Relaxed structures: BaSiN2

Films of BaSiN2 with (001) faces were cut to different thicknesses. Each has the bulk's composition, and bare surfaces. The in-plane lattice was held at the bulk's, and all atoms relaxed.

BaSiN2 (Cmce), relaxed in PBEsol (Quantum ESPRESSO):
{"group": "Cmce", "cell": {"a": 5.607, "b": 11.35, "c": 7.565}, "sites": [["Ba", "8f", 0, 0.1648, 0.4356], ["N", "8e", 0.25, 0.0991, 0.75], ["N", "8f", 0, 0.1021, 0.0818], ["Si", "8f", 0, 0.0498, 0.8595]]}

The (001) surface of BaSiN2 (Cmce), 3.8 Å film, relaxed in PBEsol (Quantum ESPRESSO):
8
Lattice="5.6065 0 0 -2.8033 5.6753 0 0 0 15.8065" pbc="T T F"
Ba 0 2.139 6.622
N 2.803 1.059 6.925
Si 0 5.202 7.537
N -1.402 4.291 7.903
N 1.402 4.291 7.903
Si 2.803 5.202 8.269
N 0 1.059 8.882
Ba 2.803 2.139 9.185

The (001) surface of BaSiN2 (Cmce), 7.6 Å film, relaxed in PBEsol (Quantum ESPRESSO):
16
Lattice="5.6065 0 0 -2.8033 5.6753 0 0 0 19.5857" pbc="T T F"
Ba 0 1.89 6.633
N 2.803 1.04 6.71
Si 0 5.214 7.394
N -1.374 4.401 7.993
N 1.374 4.401 7.993
Si 2.803 5.052 8.732
N 0 1.113 9.116
Ba 2.803 1.993 9.218
Ba 0 3.682 10.368
N 2.803 4.563 10.47
Si 0 0.624 10.854
N 1.429 1.274 11.593
N 4.177 1.274 11.593
Si 2.803 0.461 12.192
N 0 4.635 12.876
Ba 2.803 3.785 12.953

The (001) surface of BaSiN2 (Cmce), 11.3 Å film, relaxed in PBEsol (Quantum ESPRESSO):
24
Lattice="5.6065 0 0 -2.8033 5.6753 0 0 0 23.365" pbc="T T F"
Ba 0 2.006 6.671
N 2.803 1.155 6.766
Si 0 5.297 7.363
N -1.359 4.443 7.942
N 1.359 4.443 7.942
Si 2.803 5.055 8.679
N 0 1.12 9.139
Ba 2.803 1.95 9.342
Ba 0 3.795 10.33
N 2.803 4.503 10.385
Si 0 0.54 10.833
N 1.402 1.085 11.682
N 4.205 1.085 11.682
Si 2.803 0.54 12.532
Ba 2.803 3.795 13.035
N 0 4.503 12.98
Ba 0 1.95 14.023
N 2.803 1.12 14.226
Si 0 5.055 14.686
N -1.444 4.443 15.423
N 1.444 4.443 15.423
Si 2.803 5.297 16.002
N 0 1.155 16.599
Ba 2.803 2.006 16.693
